Crystal record: Ba3Mg2CdB3O9F3 (R3)

This crystal was modelled from BaZnBO3F (P-6) by replacing 66.7% of the Zn by Mg in an ordered pattern, then replacing Zn by Cd.

Method
PBE: plane-wave DFT (Quantum ESPRESSO), gave the structure
HSE06@PBE: hybrid DFT (GPAW), at the PBE geometry
SevenNet-0: machine-learned potential, relaxed for itself

Computing times, on virtual CPUs of a shared server
Method | k-points | One run
PBE (Quantum ESPRESSO) | 3×3×3 | 2.8 min on 4 CPUs
r2SCAN+rVV10 (VASP) | 3×3×3 | not given
HSE06@PBE (GPAW) | 2×2×2 | not given
SevenNet-0 | n/a | under 1 s on 1 CPU
One run is the wall time to compute the 21-atom cell from scratch, at fixed geometry with those k-points, plus any analysis of its bands, orbitals and charges, which differs between methods.

Structure
{"space_group": "R3 (No. 146, hexagonal axes)", "abc_angstrom": [9.064, 9.064, 12.798], "angles": [90, 90, 120], "sites": [["B", "9b", 0.3242, 0.3325, 0], ["O", "9b", 0.1594, 0.2563, 0.3267], ["O", "9b", 0.3914, 0.2231, 0.002], ["O", "9b", 0.1488, 0.2591, 0.0047], ["F", "3a", 0, 0, 0.1662], ["F", "3a", 0, 0, 0.4836], ["F", "3a", 0, 0, 0.8496], ["Mg", "3a", 0, 0, 0.3263], ["Cd", "3a", 0, 0, 0.6666], ["Mg", "3a", 0, 0, 0.0066], ["Ba", "9b", 0.3368, 0.0001, 0.1669]]}

Properties
Property | PBE | HSE06@PBE | SevenNet-0
Band gap (eV) | 3.54 | 5.17 | n/a
Formation energy (eV/atom) | −2.791 | n/a | −2.819
Volume per atom (Å³) | 14.45 | n/a | 14.52
Bulk modulus (GPa) | n/a | n/a | 75

In PBE the gap is indirect; the valence edge is mainly O p.

Stability
At 0 K, SevenNet-0 finds no imaginary vibration at the zone centre.